Relaxed structures: FePd3

In FePd3, every Pd atom was replaced by Li, Ni, Ir or Pt. Each began in the structure of FePd3, and the atoms and the lattice relaxed within its symmetry.

FePd3 (Pm-3m), spin-polarized, relaxed in revPBE (Quantum ESPRESSO):
{"group": "Pm-3m", "cell": {"a": 3.916}, "sites": [["Fe", "1a", 0, 0, 0], ["Pd", "3c", 0, 0.5, 0.5]]}

FeLi3 (Pm-3m), spin-polarized, relaxed in PBE (VASP):
{"group": "Pm-3m", "cell": {"a": 3.941}, "sites": [["Fe", "1a", 0, 0, 0], ["Li", "3c", 0, 0.5, 0.5]]}

FePt3 (Pm-3m), spin-polarized, not the ground state, relaxed in revPBE (Quantum ESPRESSO):
{"group": "Pm-3m", "cell": {"a": 3.925}, "sites": [["Fe", "1a", 0, 0, 0], ["Pt", "3c", 0, 0.5, 0.5]]}

FeNi3 (Pm-3m), held on the lattice of FePd3, spin-polarized, relaxed in PBE (VASP):
{"group": "Pm-3m", "cell": {"a": 3.888}, "sites": [["Fe", "1a", 0, 0, 0], ["Ni", "3c", 0, 0.5, 0.5]]}
